Computed properties of CsGeI2Br (Pmmm)

CsGeI2Br was modelled from CsPbI2Br (P21/m) by replacing Pb by Ge.

Method
The geometry is from PBE (GPAW, 550 eV cutoff) under symmetry constraints. Single-point runs followed with SCAN (VASP). Values from the machine-learned potential PET-OMAD-S follow a separate relaxation.

Computing times, on virtual CPUs of a shared server
Method | k-points | One run
PBE (GPAW) | 5×4×3 | 39 s on 2 CPUs
SCAN (VASP) | 5×4×3 | not given
PET-OMAD-S | n/a | under 1 s on 1 CPU
One run is the wall time to compute the 5-atom cell from scratch, at fixed geometry with those k-points, plus any analysis of its bands, orbitals and charges, which differs between methods.

A machine-learned potential finds that this structure, once disturbed, distorts and gains at least 15 meV per atom. Spin-orbit coupling is left out of the properties listed below, though the crystal holds I. The formation energy's elemental references include the Br2 molecule and the I2 molecule. In PBE, the valence edge lies off the points of symmetry and was only roughly located, which at times puts the hole mass 10% or more off.

Properties
Property | Method and value
Band gap (eV) | PBE gives 1.59, SCAN gives 1.72
Formation energy (eV/atom) | PBE gives −1.002, PET-OMAD-S gives −1.030
Volume per atom (Å³) | PBE gives 40.79, PET-OMAD-S gives 37.26
Bulk modulus (GPa) | PET-OMAD-S gives 19
Harmonic-mean electron mass (m_e) | SCAN gives 0.209
Harmonic-mean hole mass (m_e) | PBE gives 0.38, SCAN gives 0.36

In PBE the gap is indirect; the valence edge is mainly I p, Br p and Ge s; the conduction edge is mainly Ge p.

Stability
At 0 K, PBE finds it unstable, with imaginary vibration at the zone centre (down to 134i cm⁻¹).

Structure
The crystal is orthorhombic (Pmmm). Its primitive cell in extended XYZ format, in Å:
5
Lattice="-4.4746 0 -0.0829 0.1032 0 -5.5685 0 -8.1816 0" pbc="T T T"
Br -2.186 0 -2.826
I 0 -2.098 0
I 0 -6.084 0
Cs -2.186 -4.091 -2.826
Ge -2.237 0 -0.041

Ge has 2 Br at 2.78 and 4 I at 3.07 Å.